Relaxed structures: Ga8N3P3Sb2

The amount of Fe in Ga8N3P3Sb2 was varied, by putting it in place of one Ga atom (site 3 of 8) in cells of 32 and 16 atoms. In each cell the atoms and the lattice relaxed.

Ga8N3P3Sb2 (Cm), relaxed in PBEsol:
{"group": "Cm", "cell": {"a": 24.638, "b": 3.665, "c": 6.99, "beta": 105.09}, "sites": [["Ga", "2a", 0.1222, 0, 0.4314], ["Ga", "2a", 0.1345, 0.5, 0.9767], ["Ga", "2a", 0.2632, 0.5, 0.4315], ["Ga", "2a", 0.2761, 0, 0.0728], ["Ga", "2a", 0.3672, 0, 0.6281], ["Ga", "2a", 0.3712, 0.5, 0.2501], ["Ga", "2a", 0.4784, 0.5, 0.6252], ["Ga", "2a", 0.4862, 0, 0.1722], ["N", "2a", 0.2879, 0.5, 0.1825], ["N", "2a", 0.2896, 0, 0.517], ["N", "2a", 0.397, 0.5, 0.5478], ["P", "2a", 0.0228, 0, 0.3678], ["P", "2a", 0.1619, 0.5, 0.3189], ["P", "2a", 0.3871, 0, 0.0535], ["Sb", "2a", 0.0259, 0.5, 0.8674], ["Sb", "2a", 0.1786, 0, 0.8071]]}

Ga8N3P3Sb2 (Cm), relaxed in HSE06:
{"group": "Cm", "cell": {"a": 24.846, "b": 3.694, "c": 7.069, "beta": 106.04}, "sites": [["Ga", "2a", 0.1245, 0, 0.4406], ["Ga", "2a", 0.1314, 0.5, 0.9841], ["Ga", "2a", 0.2644, 0.5, 0.4245], ["Ga", "2a", 0.2734, 0, 0.0762], ["Ga", "2a", 0.3682, 0, 0.6102], ["Ga", "2a", 0.3711, 0.5, 0.2432], ["Ga", "2a", 0.4795, 0.5, 0.6246], ["Ga", "2a", 0.4868, 0, 0.1772], ["N", "2a", 0.2883, 0.5, 0.1775], ["N", "2a", 0.2909, 0, 0.5049], ["N", "2a", 0.3981, 0.5, 0.5401], ["P", "2a", 0.0244, 0, 0.3714], ["P", "2a", 0.1626, 0.5, 0.3264], ["P", "2a", 0.3882, 0, 0.0574], ["Sb", "2a", 0.0237, 0.5, 0.87], ["Sb", "2a", 0.1744, 0, 0.8217]]}

Ga8N3P3Sb2 (Cm), relaxed in HSE12s:
{"group": "Cm", "cell": {"a": 24.796, "b": 3.683, "c": 7.073, "beta": 106.07}, "sites": [["Ga", "2a", 0.1247, 0, 0.4413], ["Ga", "2a", 0.1314, 0.5, 0.9847], ["Ga", "2a", 0.2647, 0.5, 0.4242], ["Ga", "2a", 0.2735, 0, 0.0769], ["Ga", "2a", 0.3682, 0, 0.608], ["Ga", "2a", 0.3709, 0.5, 0.2434], ["Ga", "2a", 0.4793, 0.5, 0.624], ["Ga", "2a", 0.4868, 0, 0.1775], ["N", "2a", 0.2883, 0.5, 0.1779], ["N", "2a", 0.291, 0, 0.5044], ["N", "2a", 0.398, 0.5, 0.5391], ["P", "2a", 0.0245, 0, 0.3718], ["P", "2a", 0.1627, 0.5, 0.3265], ["P", "2a", 0.388, 0, 0.058], ["Sb", "2a", 0.0235, 0.5, 0.8702], ["Sb", "2a", 0.1745, 0, 0.8221]]}

Fe substituting for Ga (site 3 of 8) in Ga8N3P3Sb2 (Cm), 6.25% Fe, spin-polarized, relaxed in r2SCAN:
32
Lattice="0.0002 7.2667 0 1.8741 -3.6333 -6.7407 -10.5734 -1.8168 -6.283" pbc="T T T"
Ga -8.663 -3.672 -11.66
Ga -8.67 0.039 -11.653
P -6.304 -3.696 -11.395
P -6.312 0.058 -11.386
Ga -4.186 -3.651 -9.801
Ga -6.439 -1.82 -9.84
Ga -4.193 0.019 -9.78
Fe -6.431 1.817 -9.67
N -4.588 -1.821 -9.164
N -4.546 1.823 -9.107
Ga -9.383 -1.819 -8.574
Ga -9.404 1.819 -8.494
N -7.52 -1.82 -8.126
N -7.566 1.818 -8
Ga -4.543 -1.82 -7.17
Ga -7.087 0.028 -7.06
Ga -4.513 1.821 -7.128
Ga -7.088 3.605 -7.055
N -5.227 0 -6.859
N -5.231 3.634 -6.836
P -2.168 -1.821 -6.621
P -2.151 1.821 -6.598
Ga -1.519 -0.009 -5.355
Ga -1.541 3.643 -5.331
P 0.743 -0.004 -4.568
P 0.7 3.638 -4.495
Sb -3.445 -0.006 -3.541
Sb -3.453 3.639 -3.515
Ga -2.806 1.807 -1.816
Ga -2.807 5.46 -1.805
Sb -0.303 1.792 -1.188
Sb -0.304 5.476 -1.181

Fe substituting for Ga (site 3 of 8) in Ga8N3P3Sb2 (Cm), 6.25% Fe, spin-polarized, relaxed in PBEsol:
32
Lattice="0.0003 7.1286 0.0006 1.9038 -3.5649 -6.7483 -10.572 -1.783 -6.2429" pbc="T T T"
Ga -8.611 -3.603 -11.635
Ga -8.619 0.038 -11.63
P -6.269 -3.68 -11.343
P -6.276 0.104 -11.339
Ga -4.174 -3.581 -9.793
Ga -6.447 -1.787 -9.762
Ga -4.18 0.017 -9.783
Fe -6.402 1.777 -9.664
N -4.577 -1.785 -9.105
N -4.541 1.786 -9.059
Ga -9.367 -1.786 -8.535
Ga -9.341 1.784 -8.489
N -7.513 -1.786 -8.057
N -7.507 1.782 -7.997
Ga -4.517 -1.784 -7.108
Ga -4.506 1.783 -7.074
Ga -7.074 0.011 -7.013
Ga -7.073 3.55 -7.011
P -2.136 -1.785 -6.65
N -5.219 -0.003 -6.725
N -5.219 3.566 -6.714
P -2.131 1.785 -6.627
Ga -1.45 -0.008 -5.371
Ga -1.492 3.572 -5.343
P 0.783 -0.003 -4.564
P 0.725 3.569 -4.508
Sb -3.477 -0.004 -3.648
Sb -3.483 3.572 -3.604
Ga -2.824 1.764 -1.85
Ga -2.831 5.368 -1.835
Sb -0.324 1.775 -1.194
Sb -0.329 5.354 -1.189

Fe substituting for Ga (site 3 of 8) in Ga8N3P3Sb2 (Cm), 6.25% Fe, spin-polarized, relaxed in HSE06:
32
Lattice="0.0004 7.257 -0.0001 1.8729 -3.6284 -6.7544 -10.609 -1.8146 -6.3074" pbc="T T T"
Ga -8.691 -3.673 -11.688
Ga -8.7 0.042 -11.686
P -6.335 -3.676 -11.439
P -6.346 0.046 -11.431
Ga -6.456 -1.814 -9.882
Ga -4.186 -3.65 -9.826
Ga -4.183 0.022 -9.803
Fe -6.463 1.814 -9.678
N -4.603 -1.818 -9.209
N -4.541 1.819 -9.146
Ga -9.409 -1.817 -8.607
Ga -9.454 1.817 -8.504
N -7.548 -1.816 -8.157
N -7.621 1.816 -7.996
Ga -4.584 -1.818 -7.21
Ga -4.54 1.818 -7.171
Ga -7.117 0.036 -7.08
Ga -7.119 3.593 -7.075
N -5.26 0.001 -6.89
N -5.264 3.629 -6.87
P -2.195 -1.821 -6.636
P -2.171 1.821 -6.613
Ga -1.523 -0.01 -5.376
Ga -1.545 3.638 -5.343
P 0.74 -0.004 -4.58
P 0.694 3.632 -4.491
Sb -3.448 -0.002 -3.559
Sb -3.445 3.629 -3.516
Ga -2.813 1.794 -1.81
Ga -2.819 5.462 -1.807
Sb -0.311 1.777 -1.177
Sb -0.316 5.48 -1.175

Fe substituting for Ga (site 3 of 8) in Ga8N3P3Sb2 (Cm), 6.25% Fe, spin-polarized, relaxed in HSE12s:
32
Lattice="0.0005 7.2417 -0.0001 1.8733 -3.6207 -6.7516 -10.598 -1.8109 -6.301" pbc="T T T"
Ga -8.678 -3.665 -11.681
Ga -8.688 0.04 -11.681
P -6.325 -3.654 -11.434
P -6.339 0.035 -11.428
Ga -6.44 -1.808 -9.868
Ga -4.174 -3.645 -9.813
Ga -4.166 0.023 -9.789
Fe -6.464 1.811 -9.665
N -4.592 -1.813 -9.205
N -4.525 1.814 -9.142
Ga -9.39 -1.813 -8.603
Ga -9.447 1.813 -8.49
N -7.536 -1.812 -8.15
N -7.622 1.812 -7.973
Ga -4.586 -1.814 -7.214
Ga -4.536 1.814 -7.177
Ga -7.11 0.041 -7.068
Ga -7.113 3.581 -7.064
N -5.257 0.002 -6.899
N -5.262 3.62 -6.882
P -2.196 -1.819 -6.631
P -2.169 1.818 -6.609
Ga -1.521 -0.01 -5.374
Ga -1.54 3.63 -5.338
P 0.74 -0.005 -4.579
P 0.699 3.624 -4.485
Sb -3.445 0.001 -3.561
Sb -3.436 3.619 -3.512
Ga -2.811 1.786 -1.803
Ga -2.818 5.453 -1.804
Sb -0.31 1.768 -1.176
Sb -0.317 5.474 -1.176

Fe substituting for Ga (site 3 of 8) in Ga8N3P3Sb2 (Cm), 12.5% Fe, spin-polarized, relaxed in r2SCAN:
16
Lattice="0 3.5598 0 -1.9289 0 6.8207 10.5069 -1.7799 6.2523" pbc="T T T"
Ga 0.093 1.78 1.426
P 2.46 1.78 1.516
Ga 4.38 1.78 3.149
Fe 2.201 0 3.28
N 4.066 0 3.898
Ga -0.709 0 4.544
N 1.121 0 5.007
Ga 4.111 0 5.89
Ga 1.566 1.78 6.009
N 3.42 1.78 6.274
P 6.482 0 6.407
Ga 7.101 1.78 7.711
P 9.361 1.78 8.519
Sb 5.117 1.78 9.493
Ga 5.773 0 11.285
Sb 8.274 0 11.933

Fe substituting for Ga (site 3 of 8) in Ga8N3P3Sb2 (Cm), 12.5% Fe, spin-polarized, relaxed in PBEsol:
16
Lattice="0 3.4097 0 -2.0771 0 6.8254 10.514 -1.7049 6.0303" pbc="T T T"
Ga 0.207 1.705 1.77
Ga 4.315 1.705 2.974
Fe 2.035 0 3.071
N 3.865 0 3.789
Ga -0.805 0 4.61
N 1.068 0 4.88
Ga 4.064 0 5.766
Ga 1.546 1.705 5.86
P 6.446 0 6.131
N 3.368 1.705 6.312
Ga 7.042 1.705 7.527
P 0.49 1.705 8.19
P 9.254 1.705 8.397
Sb 4.929 1.705 9.169
Ga 5.717 0 11.097
Sb 8.177 0 11.995
